Triclinic Sn2TiTe3Se3 from first principles

Sn2TiTe3Se3 was modelled from Zr2TiSe6 (P-31m; itself made from ZrSe2 by substitution) by replacing Zr by Sn, then replacing 50% of the Se by Te in an ordered pattern.

Method
The geometry is from rev-vdW-DF2 (Quantum ESPRESSO, 60 Ry cutoff). Single-point runs followed with the hybrid HSE06 (VASP), r2SCAN+rVV10 (VASP) and mBEEF (VASP).

Computing times, on virtual CPUs of a shared Intel Xeon server
Method | k-points | One run
rev-vdW-DF2 (Quantum ESPRESSO) | 6×6×5 | 7.2 min on 16 CPUs
r2SCAN+rVV10 (VASP) | 6×6×5 | not given
mBEEF (VASP) | 6×6×5 | not given
HSE06 (VASP) | 6×6×6 | not given
PBEsol+DMFT (w2dynamics) | 6×6×6 | not given
One run is the wall time to compute the 9-atom cell from scratch, at fixed geometry with those k-points, plus any analysis of its bands, orbitals and charges, which differs between methods. HSE06 (VASP) takes its exact exchange from every second k-point along each axis. DMFT's k-points and times are for primitive cells, which can have fewer atoms, and one run covers its bands and all the iterations of its loop.

HSE06 tends to make a metal's bands too wide and its moments too large, so a GGA is often nearer to measurement. mBEEF is a meta-GGA that was fitted to molecules, solids and adsorption together. The density of states is a broadened average over interpolated bands, and can be 20% or more from the value at the Fermi level itself.

Properties
Property | Method and value
Formation energy (eV/atom) | rev-vdW-DF2 gives −0.409
Volume per atom (Å³) | rev-vdW-DF2 gives 28.03
Density of states within 0.4 eV of E_F (states/eV per atom) | rev-vdW-DF2 gives 0.61, HSE06 gives 0.35, r2SCAN+rVV10 gives 0.50, mBEEF gives 0.51

It has no band gap in rev-vdW-DF2, and the states at the Fermi level are mainly Te p and Se p. It has none in HSE06 either. Dynamical mean-field theory (PBEsol+DMFT in w2dynamics; U = 3.7 eV and J = 0.57 eV on Ti d; a static U of 3 eV on Se p and 2 eV on Te p) describes the paramagnet at 600 K. Such results depend on U and J, and some true Mott insulators stay metals. The paramagnet is a Fermi liquid. It has a mass enhancement of 1.0 and no large unscreened d moment.

Structure
{"space_group": "P1 (No. 1)", "abc_angstrom": [5.935, 6.951, 7.018], "angles": [60.69, 88.56, 87.59], "sites": [["Ti", "1a", 0.9872, 0.004, 0.9655], ["Se", "1a", 0.246, 0.6889, 0.0047], ["Se", "1a", 0.7583, 0.3108, 0.9976], ["Te", "1a", 0.2931, 0.3046, 0.6883], ["Se", "1a", 0.7374, 0.9986, 0.6889], ["Te", "1a", 0.2749, 0.9928, 0.3045], ["Te", "1a", 0.7066, 0.7067, 0.3168], ["Sn", "1a", 0.9889, 0.3335, 0.342], ["Sn", "1a", 0.0076, 0.66, 0.6917]]}